Relaxed structures: PbO2

A uniaxial stress strained PbO2 along [100]. Positive strain is tensile. The atoms and the rest of the lattice relaxed, so that the only stress is the imposed one.

PbO2 (Pbcn), relaxed in LDA (VASP):
{"group": "Pbcn", "cell": {"a": 5.057, "b": 5.83, "c": 5.418}, "sites": [["O", "8d", 0.2355, 0.0869, 0.0667], ["Pb", "4c", 0, 0.1873, 0.75]]}

PbO2 (Pbcn), relaxed in vdW-DF3-opt2 (Quantum ESPRESSO):
{"group": "Pbcn", "cell": {"a": 5.096, "b": 5.963, "c": 5.508}, "sites": [["O", "8d", 0.2356, 0.0901, 0.0684], ["Pb", "4c", 0, 0.1831, 0.75]]}

PbO2 (Pbcn), relaxed in SCAN (VASP):
{"group": "Pbcn", "cell": {"a": 5.087, "b": 5.93, "c": 5.484}, "sites": [["O", "8d", 0.2347, 0.0905, 0.0694], ["Pb", "4c", 0, 0.1815, 0.75]]}

PbO2 (Pbcn), relaxed in HSE12+SOC (our DFT code):
{"group": "Pbcn", "cell": {"a": 4.962, "b": 5.936, "c": 5.406}, "sites": [["O", "8d", 0.2299, 0.1014, 0.0747], ["Pb", "4c", 0, 0.1756, 0.75]]}

PbO2 (Pbcn), -1% uniaxial strain along [100], relaxed in r2SCAN (our DFT code):
{"group": "Pbcn", "cell": {"a": 4.995, "b": 5.98, "c": 5.502}, "sites": [["O", "8d", 0.2328, 0.0971, 0.0732], ["Pb", "4c", 0, 0.1764, 0.75]]}

PbO2 (Pbcn), -1% uniaxial strain along [100], relaxed in PBEsol (our DFT code):
{"group": "Pbcn", "cell": {"a": 5.016, "b": 5.966, "c": 5.501}, "sites": [["O", "8d", 0.2352, 0.0931, 0.0704], ["Pb", "4c", 0, 0.1787, 0.75]]}

PbO2 (Pbcn), -1% uniaxial strain along [100], relaxed in LDA (VASP):
{"group": "Pbcn", "cell": {"a": 5.006, "b": 5.868, "c": 5.443}, "sites": [["O", "8d", 0.2357, 0.0891, 0.0683], ["Pb", "4c", 0, 0.1838, 0.75]]}

PbO2 (Pbcn), -1% uniaxial strain along [100], relaxed in vdW-DF3-opt2 (Quantum ESPRESSO):
{"group": "Pbcn", "cell": {"a": 5.045, "b": 5.998, "c": 5.532}, "sites": [["O", "8d", 0.2359, 0.0919, 0.0697], ["Pb", "4c", 0, 0.1801, 0.75]]}

PbO2 (Pbcn), -1% uniaxial strain along [100], relaxed in SCAN (VASP):
{"group": "Pbcn", "cell": {"a": 5.036, "b": 5.966, "c": 5.507}, "sites": [["O", "8d", 0.2351, 0.0923, 0.0706], ["Pb", "4c", 0, 0.1784, 0.75]]}

PbO2 (Pbcn), -1% uniaxial strain along [100], relaxed in HSE06 (our DFT code):
{"group": "Pbcn", "cell": {"a": 4.937, "b": 5.99, "c": 5.459}, "sites": [["O", "8d", 0.231, 0.1019, 0.075], ["Pb", "4c", 0, 0.1725, 0.75]]}

PbO2 (Pbcn), -1% uniaxial strain along [100], relaxed in HSE12+SOC (our DFT code):
{"group": "Pbcn", "cell": {"a": 4.912, "b": 5.962, "c": 5.429}, "sites": [["O", "8d", 0.2304, 0.1023, 0.0752], ["Pb", "4c", 0, 0.1733, 0.75]]}

PbO2 (Pbcn), -0.5% uniaxial strain along [100], relaxed in r2SCAN (our DFT code):
{"group": "Pbcn", "cell": {"a": 5.02, "b": 5.965, "c": 5.49}, "sites": [["O", "8d", 0.2326, 0.0965, 0.0728], ["Pb", "4c", 0, 0.1777, 0.75]]}

PbO2 (Pbcn), -0.5% uniaxial strain along [100], relaxed in PBEsol (our DFT code):
{"group": "Pbcn", "cell": {"a": 5.041, "b": 5.949, "c": 5.489}, "sites": [["O", "8d", 0.2351, 0.0922, 0.0699], ["Pb", "4c", 0, 0.1801, 0.75]]}

PbO2 (Pbcn), -0.5% uniaxial strain along [100], relaxed in LDA (VASP):
{"group": "Pbcn", "cell": {"a": 5.031, "b": 5.849, "c": 5.431}, "sites": [["O", "8d", 0.2356, 0.088, 0.0676], ["Pb", "4c", 0, 0.1855, 0.75]]}

PbO2 (Pbcn), -0.5% uniaxial strain along [100], relaxed in vdW-DF3-opt2 (Quantum ESPRESSO):
{"group": "Pbcn", "cell": {"a": 5.07, "b": 5.981, "c": 5.52}, "sites": [["O", "8d", 0.2358, 0.091, 0.0691], ["Pb", "4c", 0, 0.1816, 0.75]]}

PbO2 (Pbcn), -0.5% uniaxial strain along [100], relaxed in SCAN (VASP):
{"group": "Pbcn", "cell": {"a": 5.061, "b": 5.948, "c": 5.495}, "sites": [["O", "8d", 0.2349, 0.0914, 0.07], ["Pb", "4c", 0, 0.18, 0.75]]}

PbO2 (Pbcn), -0.5% uniaxial strain along [100], relaxed in HSE06 (our DFT code):
{"group": "Pbcn", "cell": {"a": 4.962, "b": 5.976, "c": 5.449}, "sites": [["O", "8d", 0.2307, 0.1014, 0.0747], ["Pb", "4c", 0, 0.1737, 0.75]]}

PbO2 (Pbcn), -0.5% uniaxial strain along [100], relaxed in HSE12+SOC (our DFT code):
{"group": "Pbcn", "cell": {"a": 4.937, "b": 5.948, "c": 5.418}, "sites": [["O", "8d", 0.2301, 0.1018, 0.075], ["Pb", "4c", 0, 0.1745, 0.75]]}

PbO2 (Pbcn), +0.5% uniaxial strain along [100], relaxed in r2SCAN (our DFT code):
{"group": "Pbcn", "cell": {"a": 5.071, "b": 5.934, "c": 5.468}, "sites": [["O", "8d", 0.2321, 0.0952, 0.072], ["Pb", "4c", 0, 0.1803, 0.75]]}

PbO2 (Pbcn), +0.5% uniaxial strain along [100], relaxed in PBEsol (our DFT code):
{"group": "Pbcn", "cell": {"a": 5.092, "b": 5.915, "c": 5.466}, "sites": [["O", "8d", 0.2347, 0.0906, 0.0688], ["Pb", "4c", 0, 0.183, 0.75]]}

PbO2 (Pbcn), +0.5% uniaxial strain along [100], relaxed in LDA (VASP):
{"group": "Pbcn", "cell": {"a": 5.082, "b": 5.812, "c": 5.406}, "sites": [["O", "8d", 0.2355, 0.0858, 0.0659], ["Pb", "4c", 0, 0.189, 0.75]]}

PbO2 (Pbcn), +0.5% uniaxial strain along [100], relaxed in vdW-DF3-opt2 (Quantum ESPRESSO):
{"group": "Pbcn", "cell": {"a": 5.121, "b": 5.946, "c": 5.497}, "sites": [["O", "8d", 0.2354, 0.0893, 0.0678], ["Pb", "4c", 0, 0.1846, 0.75]]}

PbO2 (Pbcn), +0.5% uniaxial strain along [100], relaxed in SCAN (VASP):
{"group": "Pbcn", "cell": {"a": 5.112, "b": 5.914, "c": 5.473}, "sites": [["O", "8d", 0.2346, 0.0898, 0.0689], ["Pb", "4c", 0, 0.1827, 0.75]]}

PbO2 (Pbcn), +0.5% uniaxial strain along [100], relaxed in HSE06 (our DFT code):
{"group": "Pbcn", "cell": {"a": 5.012, "b": 5.948, "c": 5.427}, "sites": [["O", "8d", 0.2301, 0.1005, 0.0741], ["Pb", "4c", 0, 0.176, 0.75]]}

PbO2 (Pbcn), +0.5% uniaxial strain along [100], relaxed in HSE12+SOC (our DFT code):
{"group": "Pbcn", "cell": {"a": 4.986, "b": 5.92, "c": 5.396}, "sites": [["O", "8d", 0.2296, 0.101, 0.0744], ["Pb", "4c", 0, 0.1768, 0.75]]}

PbO2 (Pbcn), +1% uniaxial strain along [100], relaxed in r2SCAN (our DFT code):
{"group": "Pbcn", "cell": {"a": 5.096, "b": 5.919, "c": 5.457}, "sites": [["O", "8d", 0.2319, 0.0946, 0.0716], ["Pb", "4c", 0, 0.1816, 0.75]]}

PbO2 (Pbcn), +1% uniaxial strain along [100], relaxed in PBEsol (our DFT code):
{"group": "Pbcn", "cell": {"a": 5.117, "b": 5.898, "c": 5.455}, "sites": [["O", "8d", 0.2346, 0.0898, 0.0682], ["Pb", "4c", 0, 0.1845, 0.75]]}

PbO2 (Pbcn), +1% uniaxial strain along [100], relaxed in LDA (VASP):
{"group": "Pbcn", "cell": {"a": 5.107, "b": 5.792, "c": 5.394}, "sites": [["O", "8d", 0.2355, 0.0846, 0.065], ["Pb", "4c", 0, 0.1908, 0.75]]}

PbO2 (Pbcn), +1% uniaxial strain along [100], relaxed in vdW-DF3-opt2 (Quantum ESPRESSO):
{"group": "Pbcn", "cell": {"a": 5.147, "b": 5.929, "c": 5.485}, "sites": [["O", "8d", 0.2352, 0.0885, 0.0672], ["Pb", "4c", 0, 0.1861, 0.75]]}

PbO2 (Pbcn), +1% uniaxial strain along [100], relaxed in SCAN (VASP):
{"group": "Pbcn", "cell": {"a": 5.137, "b": 5.897, "c": 5.463}, "sites": [["O", "8d", 0.2343, 0.0892, 0.0686], ["Pb", "4c", 0, 0.1839, 0.75]]}

PbO2 (Pbcn), +1% uniaxial strain along [100], relaxed in HSE06 (our DFT code):
{"group": "Pbcn", "cell": {"a": 5.037, "b": 5.935, "c": 5.416}, "sites": [["O", "8d", 0.2298, 0.1001, 0.0738], ["Pb", "4c", 0, 0.1771, 0.75]]}

PbO2 (Pbcn), +1% uniaxial strain along [100], relaxed in HSE12+SOC (our DFT code):
{"group": "Pbcn", "cell": {"a": 5.011, "b": 5.907, "c": 5.385}, "sites": [["O", "8d", 0.2293, 0.1006, 0.0741], ["Pb", "4c", 0, 0.178, 0.75]]}

PbO2 (Pbcn), +1% uniaxial strain along [100], other dimensions held, relaxed in r2SCAN (our DFT code):
{"group": "Pbcn", "cell": {"a": 5.096, "b": 5.949, "c": 5.479}, "sites": [["O", "8d", 0.2312, 0.0963, 0.0725], ["Pb", "4c", 0, 0.1797, 0.75]]}

PbO2 (Pbcn), +1% uniaxial strain along [100], other dimensions held, relaxed in PBEsol (our DFT code):
{"group": "Pbcn", "cell": {"a": 5.117, "b": 5.932, "c": 5.478}, "sites": [["O", "8d", 0.2337, 0.0919, 0.0696], ["Pb", "4c", 0, 0.1821, 0.75]]}

PbO2 (Pbcn), +1% uniaxial strain along [100], other dimensions held, relaxed in LDA (VASP):
{"group": "Pbcn", "cell": {"a": 5.107, "b": 5.83, "c": 5.418}, "sites": [["O", "8d", 0.2344, 0.0876, 0.0671], ["Pb", "4c", 0, 0.1876, 0.75]]}

PbO2 (Pbcn), +1% uniaxial strain along [100], other dimensions held, relaxed in vdW-DF3-opt2 (Quantum ESPRESSO):
{"group": "Pbcn", "cell": {"a": 5.147, "b": 5.963, "c": 5.508}, "sites": [["O", "8d", 0.2345, 0.0905, 0.0686], ["Pb", "4c", 0, 0.1838, 0.75]]}

PbO2 (Pbcn), +1% uniaxial strain along [100], other dimensions held, relaxed in SCAN (VASP):
{"group": "Pbcn", "cell": {"a": 5.137, "b": 5.93, "c": 5.484}, "sites": [["O", "8d", 0.2336, 0.0912, 0.0698], ["Pb", "4c", 0, 0.1817, 0.75]]}

PbO2 (Pbcn), +1% uniaxial strain along [100], other dimensions held, relaxed in HSE06 (our DFT code):
{"group": "Pbcn", "cell": {"a": 5.037, "b": 5.964, "c": 5.439}, "sites": [["O", "8d", 0.2291, 0.1016, 0.0745], ["Pb", "4c", 0, 0.1754, 0.75]]}

PbO2 (Pbcn), +1% uniaxial strain along [100], other dimensions held, relaxed in HSE12+SOC (our DFT code):
{"group": "Pbcn", "cell": {"a": 5.011, "b": 5.936, "c": 5.406}, "sites": [["O", "8d", 0.2286, 0.1021, 0.0748], ["Pb", "4c", 0, 0.1763, 0.75]]}
